ScZrPt4 (F-43m)

ScZrPt4 was modelled from ScZrIr4 (F-43m; itself made from ScIr2 by substitution) by replacing Ir by Pt.

The geometry is from PBEsol (Quantum ESPRESSO, 45 Ry cutoff) under symmetry constraints. Values from the machine-learned potential PET-OMat-S and PBE (GPAW) follow a separate relaxation.

Computing times, on virtual CPUs of a shared server
Method | k-points | One run
PBEsol (Quantum ESPRESSO) | 9×9×9 | 78 s on 4 CPUs
PBE (GPAW) | 9×9×9 | not given
r2SCAN (VASP) | 9×9×9 | not given
PET-OMat-S | n/a | under 1 s on 1 CPU
One run is the wall time to compute the 6-atom cell from scratch, at fixed geometry with those k-points, plus any analysis of its bands, orbitals and charges, which differs between methods.

A machine-learned potential finds that this structure, once disturbed, distorts and gains at least 52 meV per atom. The density of states is a broadened average over interpolated bands, and can be 20% or more from the value at the Fermi level itself.

The crystal is cubic (F-43m). Its primitive cell in extended XYZ format, in Å:
6
Lattice="0 3.7104 3.7104 3.7104 0 3.7104 3.7104 3.7104 0" pbc="T T T"
Sc 5.566 5.566 5.566
Zr 0 0 0
Pt 2.784 4.637 4.637
Pt 2.784 2.784 2.784
Pt 4.637 4.637 2.784
Pt 4.637 2.784 4.637

At 0 K, PET-OMat-S finds it unstable, with imaginary vibration at the zone centre (down to 60i cm⁻¹).

Formation energy (eV/atom): PBEsol gives −0.889, PET-OMat-S gives −0.898, PBE gives −0.861
Volume per atom (Å³): PBEsol gives 17.03, PET-OMat-S gives 17.65, PBE gives 17.68
Bulk modulus (GPa): PET-OMat-S gives 192
Density of states at E_F (states/eV per atom): PBEsol gives 0.70, PBE gives 0.71

It has no band gap in PBEsol.